Relaxed structures: Ge3Si

The amount of Al in Ge3Si was varied, by putting it in place of one Ge atom (site 2 of 6) in cells of 32 and 16 atoms. In each cell the atoms and the lattice relaxed.

Ge3Si (C2/m), relaxed in LDA (CP2K):
{"group": "C2/m", "cell": {"a": 25.643, "b": 3.921, "c": 6.773, "beta": 94.98}, "sites": [["Ge", "4i", 0.0141, 0, 0.676], ["Ge", "4i", 0.1085, 0, 0.7045], ["Ge", "4i", 0.1388, 0.5, 0.5417], ["Ge", "4i", 0.1398, 0, 0.0513], ["Ge", "4i", 0.2334, 0.5, 0.5761], ["Ge", "4i", 0.2346, 0, 0.0797], ["Si", "4i", 0.0163, 0.5, 0.1676], ["Si", "4i", 0.1078, 0.5, 0.2006]]}

Al substituting for Ge (site 2 of 6) in Ge3Si (C2/m), 4.17% Al, relaxed in r2SCAN (VASP):
32
Lattice="-0.5974 -3.9746 6.8278 0.5963 -3.9729 -6.8269 13.0328 1.9887 0.0023" pbc="T T T"
Ge 10.632 -1.984 -4.807
Ge 13.074 -1.983 -4.617
Ge 7.318 -3.97 -3.942
Ge 9.739 -3.967 -3.673
Ge 3.896 -1.984 -3.132
Ge 6.341 -2.004 -2.884
Ge 0.566 -3.971 -2.208
Ge 3.007 -3.973 -2.018
Si 10.39 -3.97 -1.357
Si 10.35 0.001 -1.365
Si 12.729 -3.972 -1.137
Si 12.703 0.001 -1.142
Ge 6.991 -5.972 -0.53
Ge 6.989 -1.973 -0.53
Ge 9.429 -5.945 -0.362
Ge 9.424 -1.998 -0.364
Ge 3.611 -3.974 0.361
Ge 3.588 -0.002 0.366
Ge 6.075 -3.973 0.513
Al 6.028 0.001 0.535
Si 0.312 -1.997 1.147
Si 0.322 -5.95 1.153
Si 2.667 -5.965 1.367
Si 2.661 -1.984 1.362
Ge 10.017 -1.983 2.019
Ge 12.448 -1.986 2.209
Ge 6.685 -3.975 2.892
Ge 9.129 -3.973 3.134
Ge 3.295 -1.993 3.693
Ge 5.745 -1.967 3.941
Ge -0.043 -3.979 4.609
Ge 2.389 -3.977 4.819

Al substituting for Ge (site 2 of 6) in Ge3Si (C2/m), 4.17% Al, relaxed in PBEsol (GPAW):
32
Lattice="-0.6026 -3.9821 6.8533 0.6024 -3.9738 -6.8485 13.0539 1.9892 -0.0076" pbc="T T T"
Ge 10.654 -1.988 -4.831
Ge 13.101 -1.984 -4.64
Ge 7.337 -3.975 -3.962
Ge 9.763 -3.972 -3.685
Ge 3.904 -1.982 -3.147
Ge 6.353 -2.007 -2.9
Ge 0.568 -3.974 -2.214
Ge 3.014 -3.974 -2.023
Si 10.415 -3.977 -1.364
Si 10.371 0 -1.375
Si 12.725 0.001 -1.151
Si 12.755 -3.977 -1.144
Ge 7.002 -5.982 -0.539
Ge 6.999 -1.975 -0.543
Ge 9.445 -5.953 -0.366
Ge 9.439 -2.001 -0.371
Ge 3.62 -3.978 0.361
Ge 3.589 -0.002 0.364
Ge 6.086 -3.977 0.516
Al 6.035 0.002 0.537
Si 0.311 -2.002 1.149
Si 0.323 -5.956 1.158
Si 2.668 -5.969 1.373
Si 2.66 -1.988 1.367
Ge 10.028 -1.989 2.018
Ge 12.464 -1.991 2.209
Ge 6.694 -3.981 2.9
Ge 9.143 -3.982 3.143
Ge 3.296 -1.996 3.703
Ge 5.751 -1.968 3.952
Ge -0.047 -3.985 4.624
Ge 2.39 -3.982 4.837

Al substituting for Ge (site 2 of 6) in Ge3Si (C2/m), 4.17% Al, relaxed in LDA (CP2K):
32
Lattice="-0.5891 -3.9248 6.7409 0.5877 -3.9242 -6.7407 12.8637 1.9646 0.0037" pbc="T T T"
Ge 10.492 -1.961 -4.744
Ge 12.899 -1.959 -4.554
Ge 7.219 -3.918 -3.89
Ge 9.607 -3.92 -3.631
Ge 3.852 -1.957 -3.086
Ge 6.262 -1.976 -2.843
Ge 0.565 -3.921 -2.184
Ge 2.972 -3.922 -1.993
Si 10.252 -3.921 -1.341
Si 10.21 0 -1.349
Si 12.569 -3.922 -1.125
Si 12.541 0.002 -1.13
Ge 6.9 -5.898 -0.524
Ge 6.897 -1.949 -0.519
Ge 9.304 -5.872 -0.353
Ge 9.298 -1.974 -0.355
Ge 3.57 -3.925 0.352
Ge 3.539 -0.001 0.356
Ge 5.998 -3.925 0.505
Al 5.947 0.003 0.528
Si 0.315 -5.875 1.143
Si 0.305 -1.974 1.136
Si 2.631 -1.961 1.348
Si 2.638 -5.888 1.352
Ge 9.881 -1.96 1.995
Ge 12.277 -1.961 2.186
Ge 6.595 -3.926 2.853
Ge 9.005 -3.925 3.088
Ge 3.258 -1.967 3.653
Ge 5.675 -1.942 3.891
Ge -0.037 -3.928 4.545
Ge 2.36 -3.926 4.755

Al substituting for Ge (site 2 of 6) in Ge3Si (C2/m), 8.33% Al, relaxed in r2SCAN (VASP):
16
Lattice="0 3.9546 0 -0.6039 0 6.8427 13.1092 -1.9773 -0.004" pbc="T T T"
Ge 3.597 0 0.366
Al 6.052 0 0.524
Si 0.305 1.977 1.159
Si 2.654 1.977 1.367
Ge 10.079 1.977 2.026
Ge 12.521 1.977 2.214
Ge 6.754 0 2.889
Ge 9.183 0 3.163
Ge 3.309 1.977 3.696
Ge 5.771 1.977 3.941
Ge -0.032 0 4.618
Ge 2.409 0 4.829
Si 9.857 0 5.473
Si 12.204 0 5.698
Ge 6.479 1.977 6.273
Ge 8.9 1.977 6.474

Al substituting for Ge (site 2 of 6) in Ge3Si (C2/m), 8.33% Al, relaxed in PBEsol (GPAW):
16
Lattice="0 3.9628 0 -0.6047 0 6.8516 13.14 -1.9814 -0.0028" pbc="T T T"
Ge 3.602 0 0.367
Al 6.066 0 0.522
Si 0.305 1.981 1.16
Si 2.655 1.981 1.37
Ge 10.101 1.981 2.029
Ge 12.547 1.981 2.217
Ge 6.771 0 2.894
Ge 9.206 0 3.17
Ge 3.316 1.981 3.7
Ge 5.781 1.981 3.946
Ge -0.031 0 4.622
Ge 2.414 0 4.836
Si 9.889 0 5.484
Si 12.237 0 5.709
Ge 6.499 1.981 6.281
Ge 8.926 1.981 6.482

Al substituting for Ge (site 2 of 6) in Ge3Si (C2/m), 8.33% Al, relaxed in LDA (CP2K):
16
Lattice="0 3.9052 0 -0.5955 0 6.7546 12.9457 -1.9526 -0.0022" pbc="T T T"
Ge 3.55 0 0.357
Al 5.974 0 0.516
Si 0.297 1.953 1.149
Si 2.624 1.953 1.356
Ge 9.949 1.953 2.002
Ge 12.356 1.953 2.19
Ge 6.666 0 2.852
Ge 9.063 0 3.117
Ge 3.275 1.953 3.656
Ge 5.703 1.953 3.894
Ge -0.024 0 4.552
Ge 2.381 0 4.765
Si 9.734 0 5.401
Si 12.059 0 5.622
Ge 6.405 1.953 6.194
Ge 8.792 1.953 6.395
